Relaxed structures: Y4ScCu5

Films of Y4ScCu5 were cut with (110) or (101) faces. Each has the bulk's composition, and bare surfaces. Indices refer to the conventional cell of the ordered crystal (P4/mmm). On the cubic axes of the simpler crystal in which Sc and Y aren't told apart, (110) is of the type {110} and (101) is of the type {510}. The in-plane lattice was held at the bulk's, and all atoms relaxed.

The (101) surface of Y4ScCu5 (P4/mmm), 13.3 Å film, relaxed in r2SCAN:
40
Lattice="17.3638 0 0 0 3.4251 0 0 0 25.7045" pbc="T T F"
Y 9.714 0 6.649
Cu 1.244 1.713 6.755
Cu 3.86 1.713 6.875
Y 13.253 0 7.378
Sc 16.616 0 7.995
Cu 8.163 1.713 8.175
Cu 11.143 1.713 8.417
Y 2.461 0 8.578
Y 5.89 0 8.558
Cu 14.863 1.713 9.15
Cu 0.237 1.713 9.906
Y 9.313 0 10.085
Cu 4.125 1.713 10.427
Y 12.685 0 10.6
Cu 7.033 1.713 10.63
Sc 15.903 0 11.201
Y 1.898 0 11.758
Cu 10.704 1.713 12.128
Y 5.423 0 12.308
Cu 14.194 1.713 12.688
Cu 17.193 1.713 13.016
Y 8.6 0 13.396
Cu 3.319 1.713 13.576
Y 12.125 0 13.947
Sc 15.484 0 14.503
Y 1.338 0 15.105
Cu 6.989 1.713 15.075
Cu 9.898 1.713 15.278
Y 4.71 0 15.619
Cu 13.786 1.713 15.799
Cu 16.524 1.713 16.555
Y 8.133 0 17.147
Y 11.562 0 17.127
Cu 2.88 1.713 17.288
Cu 5.86 1.713 17.53
Sc 14.771 0 17.709
Y 0.77 0 18.327
Cu 10.163 1.713 18.83
Cu 12.779 1.713 18.95
Y 4.309 0 19.056

The (101) surface of Y4ScCu5 (P4/mmm), 13.3 Å film, relaxed in PBEsol:
40
Lattice="17.2399 0 0 0 3.3818 0 0 0 25.7045" pbc="T T F"
Y 9.678 0 6.705
Cu 1.249 1.691 6.837
Cu 3.871 1.691 6.987
Y 13.179 0 7.428
Sc 16.509 0 8.031
Cu 8.115 1.691 8.221
Cu 11.089 1.691 8.472
Y 2.45 0 8.648
Y 5.854 0 8.627
Cu 14.764 1.691 9.208
Cu 0.249 1.691 9.931
Y 9.26 0 10.104
Cu 4.12 1.691 10.457
Y 12.605 0 10.612
Cu 6.996 1.691 10.68
Sc 15.803 0 11.224
Y 1.895 0 11.782
Cu 10.638 1.691 12.111
Y 5.39 0 12.344
Cu 14.08 1.691 12.671
Cu 17.083 1.691 13.033
Y 8.533 0 13.36
Cu 3.285 1.691 13.594
Y 12.028 0 13.923
Sc 15.36 0 14.48
Cu 6.927 1.691 15.025
Y 1.318 0 15.092
Cu 9.803 1.691 15.247
Y 4.663 0 15.601
Cu 13.674 1.691 15.774
Cu 16.398 1.691 16.496
Y 8.069 0 17.077
Y 11.473 0 17.057
Cu 2.834 1.691 17.233
Cu 5.808 1.691 17.483
Sc 14.653 0 17.674
Y 0.744 0 18.276
Cu 10.052 1.691 18.717
Cu 12.673 1.691 18.867
Y 4.245 0 18.999
